TiRuMo2N4 (P-6m2)

TiRuMo2N4 was modelled from TiVMo2N4 (P-6m2; itself made from MoN by substitution) by replacing V by Ru.

Method
The DFT code relaxed the cell in PBEsol, with the DFT code's soft PAW datasets, plane waves to 420 eV, Gaussian smearing of 0.1 eV.

Computing times, on virtual CPUs of a shared Intel Xeon (Granite Rapids) server
Method | k-points | One run
PBEsol | 14×14×3 | 42 s on 1 CPU
One run is the wall time to compute the 8-atom cell from scratch, at fixed geometry with those k-points, plus any analysis of its bands, orbitals and charges, which differs between methods.

A machine-learned potential finds that this structure, once disturbed, distorts and gains at least 82 meV per atom. The density of states is a broadened average over interpolated bands, and can be 20% or more from the value at the Fermi level itself.

Structure
The crystal is hexagonal (P-6m2). Its primitive cell in JSON:
{"lattice_angstrom": [[2.8343, 0.0, 0.0], [-1.4172, 2.4546, 0.0], [0.0, 0.0, 11.1771]], "species": ["N", "N", "N", "N", "Ti", "Ru", "Mo", "Mo"], "fractional": [[0.3333, 0.6667, 0.1205], [0.6667, 0.3333, 0.3651], [0.6667, 0.3333, 0.6349], [0.3333, 0.6667, 0.8795], [0.0, 0.0, 0.0], [0.0, 0.0, 0.5], [0.0, 0.0, 0.2477], [0.0, 0.0, 0.7523]]}

Stability
At 0 K, PBEsol finds it unstable, with imaginary vibration at the zone centre (down to 160i cm⁻¹).

Properties
Method | Formation energy (eV/atom) | Volume per atom (Å³) | Density of states at E_F (states/eV per atom) | Highest phonon at Γ (cm⁻¹)
PBEsol | −0.496 | 9.72 | 0.69 | 611

It has no band gap in PBEsol, and the states at the Fermi level are mainly Ru d and Mo d.